Relaxed structures: SnSi2

In SnSi2, one Si atom in 32 (site 6 of 8) was replaced by Mg, Al or Co. All runs used one cell of 48 atoms, in which the atoms and the lattice relaxed.

Mg substituting for Si (site 6 of 8) in SnSi2 (P3m1), 1 in 32, relaxed in PBEsol:
{"group": "P3m1", "cell": {"a": 8.198, "c": 20.411}, "sites": [["Mg", "1a", 0, 0, 0.326], ["Si", "1a", 0, 0, 0.2014], ["Si", "1a", 0, 0, 0.6425], ["Si", "1a", 0, 0, 0.8538], ["Si", "1c", "2/3", "1/3", 0.0278], ["Si", "1c", "2/3", "1/3", 0.3522], ["Si", "1c", "2/3", "1/3", 0.4683], ["Si", "1c", "2/3", "1/3", 0.6787], ["Si", "3d", 0.0002, 0.5001, 0.852], ["Si", "3d", 0.0019, 0.5009, 0.3169], ["Si", "3d", 0.0033, 0.5017, 0.2008], ["Si", "3d", 0.1661, 0.3322, 0.6776], ["Si", "3d", 0.1682, 0.3364, 0.0258], ["Si", "3d", 0.1712, 0.3425, 0.4684], ["Si", "3d", 0.1803, 0.3605, 0.3551], ["Si", "3d", 0.5006, 0.0013, 0.6458], ["Sn", "1a", 0, 0, 0.5134], ["Sn", "1a", 0, 0, 0.9809], ["Sn", "1c", "2/3", "1/3", 0.1555], ["Sn", "1c", "2/3", "1/3", 0.8061], ["Sn", "3d", 0.1648, 0.3295, 0.1523], ["Sn", "3d", 0.1659, 0.3318, 0.8058], ["Sn", "3d", 0.5007, 0.0014, 0.9788], ["Sn", "3d", 0.5017, 0.0033, 0.5184]]}

Al substituting for Si (site 6 of 8) in SnSi2 (P3m1), 1 in 32, relaxed in PBEsol:
{"group": "P3m1", "cell": {"a": 8.173, "c": 20.393}, "sites": [["Al", "1a", 0, 0, 0.3187], ["Si", "1a", 0, 0, 0.1994], ["Si", "1a", 0, 0, 0.643], ["Si", "1a", 0, 0, 0.8541], ["Si", "1c", "2/3", "1/3", 0.0283], ["Si", "1c", "2/3", "1/3", 0.3523], ["Si", "1c", "2/3", "1/3", 0.4683], ["Si", "1c", "2/3", "1/3", 0.6783], ["Si", "3d", 0.0018, 0.5009, 0.2025], ["Si", "3d", 0.0041, 0.5021, 0.3188], ["Si", "3d", 0.1663, 0.3326, 0.6781], ["Si", "3d", 0.1679, 0.3357, 0.0267], ["Si", "3d", 0.1683, 0.3366, 0.4679], ["Si", "3d", 0.1694, 0.3388, 0.3526], ["Si", "3d", 0.5001, 0.0002, 0.8527], ["Si", "3d", 0.5001, 0.0002, 0.6446], ["Sn", "1a", 0, 0, 0.5146], ["Sn", "1a", 0, 0, 0.9813], ["Sn", "1c", "2/3", "1/3", 0.1556], ["Sn", "1c", "2/3", "1/3", 0.806], ["Sn", "3d", 0.1662, 0.3323, 0.8062], ["Sn", "3d", 0.1666, 0.3331, 0.1533], ["Sn", "3d", 0.5001, 0.0002, 0.517], ["Sn", "3d", 0.5006, 0.0012, 0.9795]]}

Co substituting for Si (site 6 of 8) in SnSi2 (P3m1), 1 in 32, relaxed in PBEsol:
{"group": "P3m1", "cell": {"a": 8.133, "c": 20.241}, "sites": [["Co", "1a", 0, 0, 0.3307], ["Si", "1a", 0, 0, 0.2251], ["Si", "1a", 0, 0, 0.6434], ["Si", "1a", 0, 0, 0.8517], ["Si", "1c", "2/3", "1/3", 0.0283], ["Si", "1c", "2/3", "1/3", 0.3501], ["Si", "1c", "2/3", "1/3", 0.4664], ["Si", "1c", "2/3", "1/3", 0.6764], ["Si", "3d", 0.0001, 0.5001, 0.8546], ["Si", "3d", 0.0002, 0.5001, 0.6419], ["Si", "3d", 0.0009, 0.5004, 0.2023], ["Si", "3d", 0.0027, 0.5013, 0.3183], ["Si", "3d", 0.1584, 0.3168, 0.345], ["Si", "3d", 0.1644, 0.3288, 0.0304], ["Si", "3d", 0.165, 0.3299, 0.462], ["Si", "3d", 0.1672, 0.3343, 0.6768], ["Sn", "1a", 0, 0, 0.5151], ["Sn", "1a", 0, 0, 0.9788], ["Sn", "1c", "2/3", "1/3", 0.1552], ["Sn", "1c", "2/3", "1/3", 0.8062], ["Sn", "3d", 0.0019, 0.5009, 0.9827], ["Sn", "3d", 0.0029, 0.5014, 0.5127], ["Sn", "3d", 0.16, 0.3201, 0.1586], ["Sn", "3d", 0.1677, 0.3354, 0.8056]]}
